Relaxed structures: SrCa2TeO6

One point defect at a time was put into SrCa2TeO6: Sr-on-Ca antisite; Sr vacancy. The perfect cell has 40 atoms. Its lattice was held, and the atoms relaxed.

SrCa2TeO6 (R-3), relaxed in r2SCAN+D3(BJ):
{"group": "R-3", "cell": {"a": 5.903, "c": 14.038}, "sites": [["Ca", "6c", 0, 0, 0.2761], ["O", "18f", 0.0179, 0.7461, 0.5815], ["Sr", "3a", 0, 0, 0], ["Te", "3b", 0, 0, 0.5]]}

A neutral Sr-on-Ca antisite in SrCa2TeO6 (R-3), 40-atom cell, relaxed in r2SCAN:
{"group": "R3", "cell": {"a": 11.846, "c": 14.109}, "sites": [["Ca", "3a", 0, 0, 0.7251], ["Ca", "9b", 0.0002, 0.5005, 0.7244], ["Ca", "9b", 0.0026, 0.5035, 0.2762], ["O", "9b", 0.0071, 0.6325, 0.415], ["O", "9b", 0.0087, 0.137, 0.4196], ["O", "9b", 0.0325, 0.845, 0.9076], ["O", "9b", 0.0325, 0.2107, 0.749], ["O", "9b", 0.0409, 0.3357, 0.919], ["O", "9b", 0.136, 0.1254, 0.5814], ["O", "9b", 0.1438, 0.6974, 0.918], ["O", "9b", 0.18, 0.477, 0.7628], ["Sr", "3a", 0, 0, 0.2551], ["Sr", "3a", 0, 0, 0.9978], ["Sr", "9b", 0.1651, 0.3336, 0.3341], ["Te", "3a", 0, 0, 0.4989], ["Te", "9b", 0.0034, 0.5031, 0.5005]]}

A neutral Sr-on-Ca antisite in SrCa2TeO6 (R-3), 40-atom cell, relaxed in PBEsol:
{"group": "R3", "cell": {"a": 11.809, "c": 14.094}, "sites": [["Ca", "3a", 0, 0, 0.7228], ["Ca", "9b", 0.0007, 0.501, 0.7234], ["Ca", "9b", 0.0023, 0.5032, 0.2774], ["O", "9b", 0.0079, 0.6339, 0.4147], ["O", "9b", 0.008, 0.1375, 0.4184], ["O", "9b", 0.0315, 0.209, 0.7487], ["O", "9b", 0.0324, 0.8446, 0.9097], ["O", "9b", 0.04, 0.3361, 0.9194], ["O", "9b", 0.1366, 0.1265, 0.5818], ["O", "9b", 0.1443, 0.6964, 0.9184], ["O", "9b", 0.1798, 0.4771, 0.7614], ["Sr", "3a", 0, 0, 0.2568], ["Sr", "3a", 0, 0, 0.998], ["Sr", "9b", 0.1651, 0.3337, 0.3341], ["Te", "3a", 0, 0, 0.4984], ["Te", "9b", 0.0034, 0.5031, 0.5006]]}

A neutral Sr-on-Ca antisite in SrCa2TeO6 (R-3), 40-atom cell, relaxed in r2SCAN+D3(BJ):
{"group": "R3", "cell": {"a": 11.807, "c": 14.038}, "sites": [["Ca", "3a", 0, 0, 0.7271], ["Ca", "9b", 0.003, 0.5039, 0.2752], ["Ca", "9b", 0.1666, 0.8332, 0.0586], ["O", "9b", 0.0066, 0.6322, 0.4146], ["O", "9b", 0.0095, 0.1377, 0.4198], ["O", "9b", 0.0316, 0.8455, 0.9065], ["O", "9b", 0.0323, 0.2111, 0.7485], ["O", "9b", 0.0406, 0.3352, 0.9193], ["O", "9b", 0.1367, 0.1252, 0.5815], ["O", "9b", 0.1433, 0.6975, 0.9185], ["O", "9b", 0.1804, 0.4782, 0.7637], ["Sr", "3a", 0, 0, 0.254], ["Sr", "3a", 0, 0, 0.9979], ["Sr", "9b", 0.1651, 0.3335, 0.3341], ["Te", "3a", 0, 0, 0.4991], ["Te", "9b", 0.0034, 0.5031, 0.5005]]}

A neutral Sr vacancy in SrCa2TeO6 (R-3), 40-atom cell, spin-polarized, relaxed in r2SCAN:
{"group": "R-3", "cell": {"a": 11.846, "c": 14.109}, "sites": [["Ca", "6c", 0, 0, 0.1827], ["Ca", "18f", 0.0149, 0.5111, 0.7181], ["O", "18f", 0.0042, 0.8674, 0.5754], ["O", "18f", 0.0085, 0.6313, 0.4136], ["O", "18f", 0.0272, 0.2072, 0.7553], ["O", "18f", 0.0378, 0.847, 0.9085], ["Sr", "9e", 0, 0.5, 0], ["Te", "3b", 0, 0, 0.5], ["Te", "9d", 0, 0.5, 0.5]]}

A neutral Sr vacancy in SrCa2TeO6 (R-3), 40-atom cell, spin-polarized, relaxed in PBEsol:
{"group": "R-3", "cell": {"a": 11.809, "c": 14.094}, "sites": [["Ca", "6c", 0, 0, 0.1825], ["Ca", "18f", 0.0133, 0.5097, 0.7179], ["O", "18f", 0.0029, 0.8651, 0.5758], ["O", "18f", 0.0081, 0.6319, 0.4127], ["O", "18f", 0.0266, 0.206, 0.7547], ["O", "18f", 0.0368, 0.8469, 0.9088], ["Sr", "9e", 0, 0.5, 0], ["Te", "3b", 0, 0, 0.5], ["Te", "9d", 0, 0.5, 0.5]]}

A neutral Sr vacancy in SrCa2TeO6 (R-3), 40-atom cell, spin-polarized, relaxed in r2SCAN+D3(BJ):
{"group": "R-3", "cell": {"a": 11.807, "c": 14.038}, "sites": [["Ca", "6c", 0, 0, 0.183], ["Ca", "18f", 0.015, 0.511, 0.7188], ["O", "18f", 0.004, 0.867, 0.5756], ["O", "18f", 0.0092, 0.6325, 0.4141], ["O", "18f", 0.0271, 0.2068, 0.7549], ["O", "18f", 0.0385, 0.8479, 0.9093], ["Sr", "9e", 0, 0.5, 0], ["Te", "3b", 0, 0, 0.5], ["Te", "9d", 0, 0.5, 0.5]]}
